Relaxed structures: Sr3Ga3N5

In Sr3Ga3N5, one N atom in 20 (site 2 of 5) was replaced by O, P or S. All runs used one cell of 44 atoms, in which the atoms and the lattice relaxed.

Sr3Ga3N5 (P-1), relaxed in r2SCAN:
{"group": "P-1", "cell": {"a": 5.932, "b": 7.212, "c": 8.684, "alpha": 108.36, "beta": 103.61, "gamma": 95.26}, "sites": [["Ga", "2i", 0.2089, 0.455, 0.5685], ["Ga", "2i", 0.3775, 0.6212, 0.2844], ["Ga", "2i", 0.4088, 0.8159, 0.973], ["N", "2i", 0.1139, 0.5525, 0.3816], ["N", "2i", 0.2458, 0.7231, 0.11], ["N", "2i", 0.2658, 0.0267, 0.906], ["N", "2i", 0.339, 0.2131, 0.5271], ["N", "2i", 0.4553, 0.6094, 0.7772], ["Sr", "2i", 0.1564, 0.1548, 0.2025], ["Sr", "2i", 0.1682, 0.3623, 0.8733], ["Sr", "2i", 0.3183, 0.9111, 0.6087]]}

Sr3Ga3N5 (P-1), relaxed in PBEsol:
{"group": "P-1", "cell": {"a": 5.925, "b": 7.15, "c": 8.643, "alpha": 108.25, "beta": 103.8, "gamma": 95.1}, "sites": [["Ga", "2i", 0.2102, 0.4536, 0.5672], ["Ga", "2i", 0.3749, 0.6225, 0.2835], ["Ga", "2i", 0.4083, 0.8155, 0.9725], ["N", "2i", 0.111, 0.553, 0.3802], ["N", "2i", 0.2394, 0.7233, 0.1073], ["N", "2i", 0.2645, 0.0283, 0.9048], ["N", "2i", 0.3428, 0.2106, 0.5251], ["N", "2i", 0.4574, 0.6098, 0.7763], ["Sr", "2i", 0.1555, 0.1538, 0.2015], ["Sr", "2i", 0.1681, 0.3633, 0.8731], ["Sr", "2i", 0.3181, 0.9095, 0.6085]]}

O substituting for N (site 2 of 5) in Sr3Ga3N5 (P-1), 1 in 20, relaxed in r2SCAN:
44
Lattice="-5.2907 -7.2065 -0.0382 3.8943 -2.8989 7.9398 -2.7296 4.2938 7.9531" pbc="T T T"
Sr -4.874 -6.748 1.567
N -2.744 -5.073 1.762
Ga -4.042 -3.672 2.272
Ga -1.812 -4.517 3.423
N -2.899 -2.913 3.684
N -4.48 -7.181 4.148
Ga -5.53 -5.583 4.47
Sr -5.296 -2.407 4.77
N -1.577 -5.757 4.907
Sr 0.721 -2.368 4.854
N -2.253 1.453 4.926
Ga -3.312 -6.537 5.649
N -4.595 -5.063 6.125
Sr -2.509 -3.37 6.292
Sr -0.399 -7.189 6.847
Sr -1.033 0.096 6.945
N -2.846 -7.808 7.039
N -3.459 -0.59 7.096
N -0.334 -2.467 7.237
N -6.245 -2.438 7.167
Ga -5.39 -4.153 7.686
Ga 0.562 -4.143 7.674
Ga -4.672 -1.669 8.14
Ga 1.263 -1.661 8.183
O -0.576 -5.415 8.677
N -3.799 -3.391 8.654
N 2.077 -3.405 8.711
N -1.325 2.015 8.802
Sr -3.063 -5.899 8.896
Sr -3.749 1.305 8.957
Sr -1.697 -2.24 9.567
N 0.458 -0.687 9.7
Ga -0.82 0.798 10.207
N -1.889 -7.242 10.904
Sr -4.795 -3.392 11.034
N -2.536 -0.002 10.99
Sr 1.166 -3.379 11.097
Ga 1.374 -0.215 11.371
N 0.356 1.398 11.715
N -1.254 -2.873 12.13
Ga -2.284 -1.257 12.471
Ga -0.073 -2.261 13.64
N -1.364 -0.792 14.138
Sr 0.775 0.837 14.278

O substituting for N (site 2 of 5) in Sr3Ga3N5 (P-1), 1 in 20, relaxed in PBEsol:
44
Lattice="-5.2909 -7.1578 -0.0369 3.8761 -2.8671 7.8941 -2.7268 4.2613 7.9175" pbc="T T T"
Sr -4.876 -6.704 1.552
N -2.76 -5.041 1.759
Ga -4.054 -3.636 2.258
Ga -1.828 -4.476 3.415
N -2.924 -2.88 3.686
N -4.459 -7.142 4.11
Ga -5.521 -5.552 4.44
Sr -5.298 -2.402 4.745
Sr 0.703 -2.357 4.821
N -1.572 -5.719 4.892
N -2.239 1.435 4.915
Ga -3.306 -6.5 5.627
N -4.586 -5.025 6.091
Sr -2.515 -3.339 6.269
Sr -0.413 -7.123 6.808
Sr -1.038 0.105 6.91
N -2.824 -7.756 7.022
N -6.249 -2.41 7.124
N -3.426 -0.596 7.086
N -0.35 -2.43 7.189
Ga -5.395 -4.126 7.646
Ga 0.546 -4.107 7.63
Ga -4.672 -1.657 8.107
Ga 1.254 -1.64 8.142
O -0.626 -5.362 8.614
N -3.798 -3.379 8.623
N 2.067 -3.382 8.673
N -1.362 2.013 8.737
Sr -3.074 -5.86 8.851
Sr -3.75 1.289 8.915
Sr -1.708 -2.217 9.512
N 0.434 -0.673 9.651
Ga -0.842 0.812 10.148
N -1.92 -7.177 10.837
N -2.554 0.004 10.923
Sr -4.799 -3.357 10.985
Sr 1.15 -3.339 11.038
Ga 1.348 -0.199 11.321
N 0.317 1.406 11.674
N -1.24 -2.859 12.049
Ga -2.281 -1.25 12.399
Ga -0.074 -2.25 13.577
N -1.361 -0.78 14.063
Sr 0.762 0.842 14.212

O substituting for N (site 2 of 5) in Sr3Ga3N5 (P-1), 1 in 20, relaxed in HSE06:
44
Lattice="-5.2758 -7.195 -0.0492 3.9055 -2.8985 7.9523 -2.712 4.2918 7.9525" pbc="T T T"
Sr -4.851 -6.74 1.56
N -2.731 -5.072 1.767
Ga -4.024 -3.666 2.264
Ga -1.8 -4.514 3.423
N -2.881 -2.907 3.676
N -4.459 -7.173 4.144
Ga -5.507 -5.574 4.462
Sr -5.279 -2.391 4.751
N -1.56 -5.756 4.899
Sr 0.732 -2.364 4.866
N -2.24 1.453 4.92
Ga -3.293 -6.526 5.641
N -4.574 -5.055 6.116
Sr -2.496 -3.361 6.294
Sr -0.388 -7.189 6.831
Sr -1.026 0.101 6.949
N -2.831 -7.786 7.037
N -3.446 -0.56 7.104
N -0.32 -2.469 7.249
N -6.217 -2.429 7.157
Ga -5.361 -4.144 7.677
Ga 0.581 -4.146 7.682
Ga -4.649 -1.656 8.137
Ga 1.275 -1.66 8.192
N -3.774 -3.379 8.645
O -0.534 -5.45 8.658
N 2.091 -3.402 8.721
N -1.297 2.006 8.809
Sr -3.024 -5.89 8.897
Sr -3.715 1.309 8.966
Sr -1.672 -2.235 9.575
N 0.48 -0.686 9.711
Ga -0.796 0.795 10.218
N -1.856 -7.237 10.908
Sr -4.763 -3.391 11.023
N -2.51 0.003 10.996
Sr 1.186 -3.382 11.107
Ga 1.396 -0.217 11.379
N 0.377 1.395 11.722
N -1.224 -2.863 12.147
Ga -2.253 -1.247 12.476
Ga -0.047 -2.247 13.649
N -1.331 -0.772 14.134
Sr 0.799 0.837 14.286

P substituting for N (site 2 of 5) in Sr3Ga3N5 (P-1), 1 in 20, relaxed in r2SCAN:
44
Lattice="-5.3284 -7.3183 0.0218 3.8981 -2.9926 7.9845 -2.7181 4.2707 7.9323" pbc="T T T"
Sr -4.906 -6.816 1.642
N -2.756 -5.227 1.879
Ga -4.05 -3.864 2.436
Ga -1.79 -4.65 3.493
N -2.848 -3.061 3.846
N -4.476 -7.347 4.224
Ga -5.561 -5.775 4.581
Sr -5.267 -2.491 4.792
Sr 0.715 -2.431 4.821
N -2.258 1.333 4.888
N -1.567 -5.919 4.957
Ga -3.33 -6.707 5.722
N -4.632 -5.262 6.239
Sr -2.444 -3.647 6.415
Sr -0.415 -7.323 6.895
Sr -1.094 0.003 6.935
N -2.846 -7.931 7.119
N -0.266 -2.451 7.146
N -6.281 -2.547 7.18
N -3.556 -0.578 7.157
Ga 0.694 -4.123 7.606
Ga -5.459 -4.265 7.733
Ga -4.716 -1.76 8.166
Ga 1.302 -1.703 8.167
N -3.889 -3.472 8.686
N 2.207 -3.407 8.66
N -1.268 1.91 8.834
Sr -3.424 -6.088 8.946
P -0.77 -5.177 8.992
Sr -3.781 1.262 8.985
Sr -1.745 -2.366 9.562
N 0.45 -0.862 9.744
Ga -0.811 0.652 10.237
Sr 1.043 -3.583 11.029
N -2.52 -0.13 11.004
N -1.895 -7.541 11.097
Sr -4.825 -3.555 11.076
Ga 1.422 -0.385 11.394
N 0.442 1.287 11.67
N -1.294 -3.035 12.214
Ga -2.265 -1.388 12.493
Ga -0.077 -2.392 13.668
N -1.276 -0.826 14.063
Sr 0.818 0.754 14.256

P substituting for N (site 2 of 5) in Sr3Ga3N5 (P-1), 1 in 20, relaxed in PBEsol:
44
Lattice="-5.3355 -7.2692 0.0211 3.8743 -2.9508 7.9318 -2.7184 4.2402 7.8992" pbc="T T T"
Sr -4.915 -6.776 1.626
N -2.777 -5.197 1.871
Ga -4.073 -3.83 2.411
Ga -1.814 -4.601 3.481
N -2.89 -3.026 3.838
N -4.46 -7.298 4.185
Ga -5.563 -5.741 4.543
Sr -5.28 -2.492 4.769
Sr 0.706 -2.411 4.787
N -1.57 -5.87 4.942
N -2.247 1.305 4.873
Ga -3.332 -6.655 5.7
N -4.636 -5.211 6.196
Sr -2.457 -3.605 6.387
Sr -0.44 -7.246 6.86
Sr -1.099 0.019 6.897
N -2.836 -7.864 7.106
N -6.293 -2.516 7.138
N -0.285 -2.41 7.09
N -3.523 -0.588 7.148
Ga 0.677 -4.084 7.551
Ga -5.472 -4.235 7.694
Ga -4.724 -1.746 8.131
Ga 1.286 -1.675 8.123
N 2.192 -3.379 8.615
N -3.898 -3.461 8.657
N -1.317 1.914 8.765
Sr -3.432 -6.042 8.915
P -0.817 -5.098 8.923
Sr -3.787 1.249 8.941
Sr -1.775 -2.321 9.501
N 0.412 -0.846 9.691
Ga -0.839 0.676 10.173
N -2.548 -0.108 10.94
N -1.947 -7.463 11.009
Sr -4.836 -3.509 11.031
Sr 1.004 -3.541 10.953
Ga 1.382 -0.369 11.34
N 0.402 1.303 11.62
N -1.299 -3.014 12.133
Ga -2.273 -1.371 12.421
Ga -0.087 -2.379 13.597
N -1.275 -0.805 13.982
Sr 0.802 0.765 14.19

P substituting for N (site 2 of 5) in Sr3Ga3N5 (P-1), 1 in 20, relaxed in HSE06:
44
Lattice="-5.3114 -7.3053 0.0237 3.906 -3.0041 7.9947 -2.7101 4.2615 7.9263" pbc="T T T"
Sr -4.888 -6.803 1.645
N -2.743 -5.219 1.884
Ga -4.032 -3.861 2.449
Ga -1.773 -4.65 3.494
N -2.83 -3.059 3.852
N -4.465 -7.346 4.227
Ga -5.544 -5.77 4.588
Sr -5.246 -2.479 4.794
Sr 0.721 -2.433 4.83
N -2.251 1.329 4.88
N -1.553 -5.924 4.956
Ga -3.314 -6.706 5.719
N -4.613 -5.267 6.245
Sr -2.429 -3.656 6.417
Sr -0.41 -7.326 6.901
Sr -1.095 -0.007 6.935
N -2.831 -7.922 7.122
N -6.259 -2.547 7.177
N -0.253 -2.46 7.152
N -3.552 -0.56 7.158
Ga 0.71 -4.131 7.611
Ga -5.436 -4.263 7.732
Ga -4.697 -1.755 8.165
Ga 1.311 -1.71 8.173
N -3.868 -3.467 8.682
N 2.219 -3.413 8.668
N -1.244 1.89 8.838
Sr -3.409 -6.084 8.939
P -0.752 -5.189 9.003
Sr -3.754 1.257 8.984
Sr -1.718 -2.384 9.566
N 0.47 -0.867 9.749
Ga -0.793 0.636 10.245
Sr 1.06 -3.6 11.037
N -2.499 -0.143 11.009
N -1.863 -7.542 11.119
Sr -4.809 -3.566 11.066
Ga 1.442 -0.395 11.397
N 0.457 1.275 11.673
N -1.272 -3.046 12.221
Ga -2.245 -1.402 12.495
Ga -0.06 -2.396 13.671
N -1.259 -0.835 14.06
Sr 0.828 0.744 14.256

S substituting for N (site 2 of 5) in Sr3Ga3N5 (P-1), 1 in 20, relaxed in r2SCAN:
44
Lattice="-5.3785 -7.313 0.0043 3.8906 -2.9385 7.982 -2.746 4.2886 7.9815" pbc="T T T"
Sr -4.963 -6.869 1.614
N -2.775 -5.177 1.847
Ga -4.111 -3.936 2.511
Ga -1.798 -4.593 3.492
N -2.959 -3.053 3.829
N -4.479 -7.265 4.216
Ga -5.635 -5.746 4.554
Sr -5.355 -2.498 4.843
Sr 0.685 -2.349 4.773
N -2.285 1.328 4.909
N -1.588 -5.843 4.979
Ga -3.379 -6.605 5.738
N -4.711 -5.159 6.195
Sr -2.518 -3.521 6.393
Sr -0.484 -7.289 6.907
Sr -1.093 0.046 6.948
N -0.277 -2.413 7.14
N -2.918 -7.791 7.193
N -6.357 -2.514 7.231
N -3.541 -0.647 7.184
Ga 0.706 -4.034 7.53
Ga -5.514 -4.245 7.746
Ga -4.77 -1.753 8.206
Ga 1.288 -1.633 8.192
N -3.937 -3.47 8.728
N 2.154 -3.38 8.656
N -1.325 1.943 8.819
Sr -3.427 -6.032 9.035
S -0.761 -5.125 8.976
Sr -3.809 1.263 8.988
Sr -1.792 -2.297 9.587
N 0.401 -0.81 9.759
Ga -0.862 0.719 10.25
N -2.002 -7.451 11.048
N -2.565 -0.088 11.044
Sr 1.028 -3.53 11.051
Sr -4.87 -3.479 11.15
Ga 1.341 -0.345 11.423
N 0.375 1.332 11.712
N -1.32 -2.994 12.21
Ga -2.31 -1.355 12.538
Ga -0.106 -2.404 13.698
N -1.34 -0.875 14.162
Sr 0.81 0.754 14.283

S substituting for N (site 2 of 5) in Sr3Ga3N5 (P-1), 1 in 20, relaxed in PBEsol:
44
Lattice="-5.3745 -7.264 0.0064 3.8628 -2.9029 7.9192 -2.7532 4.2644 7.942" pbc="T T T"
Sr -4.962 -6.817 1.598
N -2.791 -5.136 1.831
Ga -4.127 -3.89 2.487
Ga -1.816 -4.548 3.475
N -2.984 -3.015 3.824
N -4.469 -7.219 4.173
Ga -5.631 -5.706 4.52
Sr 0.664 -2.332 4.729
Sr -5.365 -2.486 4.815
N -2.277 1.311 4.894
N -1.589 -5.801 4.955
Ga -3.376 -6.56 5.708
N -4.704 -5.112 6.155
Sr -2.531 -3.482 6.361
Sr -0.501 -7.216 6.868
Sr -1.1 0.057 6.908
N -0.297 -2.378 7.077
N -2.9 -7.729 7.17
N -6.367 -2.48 7.182
N -3.506 -0.658 7.165
Ga 0.685 -4.001 7.474
Ga -5.527 -4.212 7.701
Ga 1.27 -1.608 8.138
Ga -4.777 -1.735 8.163
N 2.136 -3.354 8.605
N -3.947 -3.453 8.694
N -1.38 1.949 8.742
S -0.809 -5.051 8.907
Sr -3.82 1.254 8.931
Sr -3.436 -5.986 8.986
Sr -1.819 -2.262 9.524
N 0.361 -0.788 9.691
Ga -0.897 0.741 10.176
N -2.048 -7.372 10.957
Sr 1.002 -3.489 10.971
N -2.595 -0.07 10.968
Sr -4.883 -3.439 11.095
Ga 1.294 -0.326 11.357
N 0.323 1.346 11.655
N -1.321 -2.97 12.111
Ga -2.321 -1.339 12.455
Ga -0.118 -2.392 13.614
N -1.35 -0.869 14.08
Sr 0.779 0.767 14.2
